Relaxed structures: GaAlAs2

In GaAlAs2, every As atom was replaced by P or Sb. Each began in the structure of GaAlAs2, and the atoms and the lattice relaxed within its symmetry.

GaAlAs2 (P3m1), relaxed in PBE (VASP):
{"group": "P3m1", "cell": {"a": 4.049, "c": 6.661}, "sites": [["Al", "1b", "1/3", "2/3", 0.9988], ["As", "1b", "1/3", "2/3", 0.3731], ["As", "1c", "2/3", "1/3", 0.8755], ["Ga", "1c", "2/3", "1/3", 0.5007]]}

GaAlAs2 (P3m1), relaxed in LDA (CP2K):
{"group": "P3m1", "cell": {"a": 3.968, "c": 6.532}, "sites": [["Al", "1b", "1/3", "2/3", 0.9987], ["As", "1b", "1/3", "2/3", 0.3736], ["As", "1c", "2/3", "1/3", 0.8748], ["Ga", "1c", "2/3", "1/3", 0.5009]]}

GaAlSb2 (P3m1), relaxed in PBE (VASP):
{"group": "P3m1", "cell": {"a": 4.388, "c": 7.224}, "sites": [["Al", "1b", "1/3", "2/3", 0.9992], ["Ga", "1c", "2/3", "1/3", 0.5004], ["Sb", "1b", "1/3", "2/3", 0.3743], ["Sb", "1c", "2/3", "1/3", 0.8741]]}

GaAlSb2 (P3m1), relaxed in r2SCAN+D4 (VASP):
{"group": "P3m1", "cell": {"a": 4.323, "c": 7.134}, "sites": [["Al", "1b", "1/3", "2/3", 0.9994], ["Ga", "1c", "2/3", "1/3", 0.5009], ["Sb", "1b", "1/3", "2/3", 0.3747], ["Sb", "1c", "2/3", "1/3", 0.873]]}

GaAlP2 (P3m1), held on the lattice of GaAlAs2, relaxed in PBE (VASP):
{"group": "P3m1", "cell": {"a": 4.049, "c": 6.661}, "sites": [["Al", "1b", "1/3", "2/3", 0.9987], ["Ga", "1c", "2/3", "1/3", 0.5001], ["P", "1b", "1/3", "2/3", 0.373], ["P", "1c", "2/3", "1/3", 0.8762]]}

GaAlP2 (P3m1), held on the lattice of GaAlAs2, relaxed in PBEsol+D3(BJ) (GPAW):
{"group": "P3m1", "cell": {"a": 3.974, "c": 6.541}, "sites": [["Al", "1b", "1/3", "2/3", 0.9987], ["Ga", "1c", "2/3", "1/3", 0.5005], ["P", "1b", "1/3", "2/3", 0.3731], ["P", "1c", "2/3", "1/3", 0.8757]]}
